Relaxed structures: CaBeF4

Shear strain was applied to CaBeF4 between [110] and [001]. The strain is the decrease of the right angle between them, in hundredths of a radian. Only the atoms relaxed in the strained cells.

CaBeF4 (I41/a), relaxed in PBEsol (our DFT code):
{"group": "I4_1/a", "origin": 2, "cell": {"a": 4.832, "c": 11.086}, "sites": [["Be", "4a", 0, 0.25, 0.125], ["Ca", "4b", 0, 0.25, 0.625], ["F", "16f", 0.1273, 0.4958, 0.1993]]}

CaBeF4 (I41/a), relaxed in optPBE-vdW (VASP):
{"group": "I4_1/a", "origin": 2, "cell": {"a": 4.898, "c": 11.256}, "sites": [["Be", "4a", 0, 0.25, 0.125], ["Ca", "4b", 0, 0.25, 0.625], ["F", "16f", 0.1261, 0.4954, 0.1989]]}

CaBeF4 (I41/a), relaxed in PBE0 (our DFT code):
{"group": "I4_1/a", "origin": 2, "cell": {"a": 4.851, "c": 11.196}, "sites": [["Be", "4a", 0, 0.25, 0.125], ["Ca", "4b", 0, 0.25, 0.625], ["F", "16f", 0.1247, 0.4946, 0.1983]]}

CaBeF4 (I41/a), relaxed in HSE06 (our DFT code):
{"group": "I4_1/a", "origin": 2, "cell": {"a": 4.853, "c": 11.208}, "sites": [["Be", "4a", 0, 0.25, 0.125], ["Ca", "4b", 0, 0.25, 0.625], ["F", "16f", 0.1246, 0.4946, 0.1982]]}

CaBeF4 (I41/a), +1.8% shear strain between [110] and [001], relaxed in r2SCAN (our DFT code):
{"group": "P-1", "cell": {"a": 4.834, "b": 4.834, "c": 6.465, "alpha": 68.72, "beta": 68.72, "gamma": 90.0}, "sites": [["Be", "2i", 0.1244, 0.3752, 0.75], ["Ca", "2i", 0.375, 0.1262, 0.25], ["F", "2i", 0.0741, 0.6938, 0.602], ["F", "2i", 0.192, 0.8241, 0.1028], ["F", "2i", 0.2962, 0.4257, 0.8999], ["F", "2i", 0.3258, 0.2048, 0.6009]]}

CaBeF4 (I41/a), +1.8% shear strain between [110] and [001], relaxed in PBEsol (our DFT code):
{"group": "P-1", "cell": {"a": 4.832, "b": 4.832, "c": 6.459, "alpha": 68.71, "beta": 68.71, "gamma": 90.0}, "sites": [["Be", "2i", 0.1243, 0.375, 0.75], ["Ca", "2i", 0.3749, 0.1264, 0.2499], ["F", "2i", 0.0723, 0.6945, 0.6021], ["F", "2i", 0.1931, 0.8259, 0.1028], ["F", "2i", 0.2971, 0.4274, 0.8999], ["F", "2i", 0.3275, 0.2036, 0.601]]}

CaBeF4 (I41/a), +1.8% shear strain between [110] and [001], relaxed in optPBE-vdW (VASP):
{"group": "P-1", "cell": {"a": 4.898, "b": 4.898, "c": 6.555, "alpha": 68.74, "beta": 68.74, "gamma": 90.0}, "sites": [["Be", "2i", 0.1245, 0.3751, 0.75], ["Ca", "2i", 0.375, 0.1263, 0.2499], ["F", "2i", 0.0731, 0.6938, 0.603], ["F", "2i", 0.1921, 0.8243, 0.1036], ["F", "2i", 0.2973, 0.4266, 0.8991], ["F", "2i", 0.326, 0.2037, 0.6017]]}

CaBeF4 (I41/a), +1.8% shear strain between [110] and [001], relaxed in PBE0 (our DFT code):
{"group": "P-1", "cell": {"a": 4.851, "b": 4.851, "c": 6.513, "alpha": 68.81, "beta": 68.81, "gamma": 90.0}, "sites": [["Be", "2i", 0.1245, 0.3749, 0.75], ["Ca", "2i", 0.3748, 0.1266, 0.2499], ["F", "2i", 0.0738, 0.6921, 0.6042], ["F", "2i", 0.1907, 0.8225, 0.1049], ["F", "2i", 0.297, 0.4256, 0.898], ["F", "2i", 0.324, 0.2036, 0.6028]]}

CaBeF4 (I41/a), +1.8% shear strain between [110] and [001], relaxed in HSE06 (our DFT code):
{"group": "P-1", "cell": {"a": 4.853, "b": 4.853, "c": 6.519, "alpha": 68.82, "beta": 68.82, "gamma": 90.0}, "sites": [["Be", "2i", 0.1246, 0.3748, 0.75], ["Ca", "2i", 0.3748, 0.1266, 0.2499], ["F", "2i", 0.0737, 0.6919, 0.6045], ["F", "2i", 0.1905, 0.8223, 0.1051], ["F", "2i", 0.2971, 0.4256, 0.8978], ["F", "2i", 0.3239, 0.2036, 0.603]]}

CaBeF4 (I41/a), +3.6% shear strain between [110] and [001], relaxed in r2SCAN (our DFT code):
{"group": "P-1", "cell": {"a": 4.834, "b": 4.834, "c": 6.413, "alpha": 69.21, "beta": 69.21, "gamma": 89.99}, "sites": [["Be", "2i", 0.1238, 0.3754, 0.75], ["Ca", "2i", 0.3751, 0.1274, 0.2498], ["F", "2i", 0.0742, 0.6934, 0.6028], ["F", "2i", 0.1899, 0.8235, 0.1041], ["F", "2i", 0.2968, 0.4253, 0.9013], ["F", "2i", 0.3269, 0.205, 0.6006]]}

CaBeF4 (I41/a), +3.6% shear strain between [110] and [001], relaxed in PBEsol (our DFT code):
{"group": "P-1", "cell": {"a": 4.832, "b": 4.832, "c": 6.407, "alpha": 69.2, "beta": 69.2, "gamma": 89.99}, "sites": [["Be", "2i", 0.1236, 0.375, 0.75], ["Ca", "2i", 0.3749, 0.1279, 0.2498], ["F", "2i", 0.0723, 0.6939, 0.6028], ["F", "2i", 0.191, 0.8254, 0.1041], ["F", "2i", 0.2977, 0.4269, 0.9012], ["F", "2i", 0.3284, 0.2035, 0.6007]]}

CaBeF4 (I41/a), +3.6% shear strain between [110] and [001], relaxed in optPBE-vdW (VASP):
{"group": "P-1", "cell": {"a": 4.898, "b": 4.898, "c": 6.502, "alpha": 69.23, "beta": 69.23, "gamma": 89.99}, "sites": [["Be", "2i", 0.1239, 0.3752, 0.75], ["Ca", "2i", 0.375, 0.1277, 0.2498], ["F", "2i", 0.0732, 0.6933, 0.6038], ["F", "2i", 0.19, 0.8238, 0.1049], ["F", "2i", 0.2981, 0.426, 0.9004], ["F", "2i", 0.3271, 0.2039, 0.6012]]}

CaBeF4 (I41/a), +3.6% shear strain between [110] and [001], relaxed in PBE0 (our DFT code):
{"group": "P-1", "cell": {"a": 4.851, "b": 4.851, "c": 6.461, "alpha": 69.3, "beta": 69.3, "gamma": 89.99}, "sites": [["Be", "2i", 0.124, 0.3747, 0.7501], ["Ca", "2i", 0.3747, 0.1283, 0.2498], ["F", "2i", 0.0737, 0.6912, 0.6052], ["F", "2i", 0.1885, 0.8221, 0.1064], ["F", "2i", 0.2977, 0.4249, 0.8995], ["F", "2i", 0.3251, 0.2035, 0.6023]]}

CaBeF4 (I41/a), +3.6% shear strain between [110] and [001], relaxed in HSE06 (our DFT code):
{"group": "P-1", "cell": {"a": 4.853, "b": 4.853, "c": 6.467, "alpha": 69.32, "beta": 69.32, "gamma": 89.99}, "sites": [["Be", "2i", 0.1241, 0.3746, 0.7501], ["Ca", "2i", 0.3747, 0.1284, 0.2498], ["F", "2i", 0.0737, 0.6909, 0.6054], ["F", "2i", 0.1883, 0.822, 0.1066], ["F", "2i", 0.2977, 0.4248, 0.8993], ["F", "2i", 0.325, 0.2034, 0.6025]]}

CaBeF4 (I41/a), +5.4% shear strain between [110] and [001], relaxed in r2SCAN (our DFT code):
{"group": "P-1", "cell": {"a": 4.835, "b": 4.835, "c": 6.361, "alpha": 69.7, "beta": 69.7, "gamma": 89.98}, "sites": [["Be", "2i", 0.1231, 0.3756, 0.7501], ["Ca", "2i", 0.3753, 0.1288, 0.2495], ["F", "2i", 0.0741, 0.6928, 0.6036], ["F", "2i", 0.1878, 0.823, 0.1054], ["F", "2i", 0.2973, 0.4251, 0.9026], ["F", "2i", 0.3279, 0.2051, 0.6004]]}

CaBeF4 (I41/a), +5.4% shear strain between [110] and [001], relaxed in PBEsol (our DFT code):
{"group": "P-1", "cell": {"a": 4.832, "b": 4.832, "c": 6.355, "alpha": 69.69, "beta": 69.69, "gamma": 89.98}, "sites": [["Be", "2i", 0.1228, 0.375, 0.7501], ["Ca", "2i", 0.375, 0.1294, 0.2495], ["F", "2i", 0.0721, 0.6931, 0.6036], ["F", "2i", 0.189, 0.825, 0.1054], ["F", "2i", 0.2981, 0.4265, 0.9026], ["F", "2i", 0.3294, 0.2034, 0.6005]]}

CaBeF4 (I41/a), +5.4% shear strain between [110] and [001], relaxed in optPBE-vdW (VASP):
{"group": "P-1", "cell": {"a": 4.899, "b": 4.899, "c": 6.45, "alpha": 69.72, "beta": 69.72, "gamma": 89.98}, "sites": [["Be", "2i", 0.1233, 0.3753, 0.7501], ["Ca", "2i", 0.3752, 0.1291, 0.2495], ["F", "2i", 0.0731, 0.6926, 0.6047], ["F", "2i", 0.1878, 0.8233, 0.1062], ["F", "2i", 0.2987, 0.4257, 0.9017], ["F", "2i", 0.3282, 0.2039, 0.6009]]}

CaBeF4 (I41/a), +5.4% shear strain between [110] and [001], relaxed in PBE0 (our DFT code):
{"group": "P-1", "cell": {"a": 4.852, "b": 4.852, "c": 6.409, "alpha": 69.8, "beta": 69.8, "gamma": 89.98}, "sites": [["Be", "2i", 0.1234, 0.3744, 0.7501], ["Ca", "2i", 0.3748, 0.1301, 0.2495], ["F", "2i", 0.0735, 0.6901, 0.6062], ["F", "2i", 0.1864, 0.8218, 0.1078], ["F", "2i", 0.2982, 0.4243, 0.9009], ["F", "2i", 0.3262, 0.2032, 0.6021]]}

CaBeF4 (I41/a), +5.4% shear strain between [110] and [001], relaxed in HSE06 (our DFT code):
{"group": "P-1", "cell": {"a": 4.853, "b": 4.853, "c": 6.415, "alpha": 69.81, "beta": 69.81, "gamma": 89.98}, "sites": [["Be", "2i", 0.1235, 0.3744, 0.7501], ["Ca", "2i", 0.3747, 0.1302, 0.2495], ["F", "2i", 0.0734, 0.6898, 0.6065], ["F", "2i", 0.1862, 0.8217, 0.108], ["F", "2i", 0.2983, 0.4242, 0.9007], ["F", "2i", 0.3261, 0.2032, 0.6022]]}
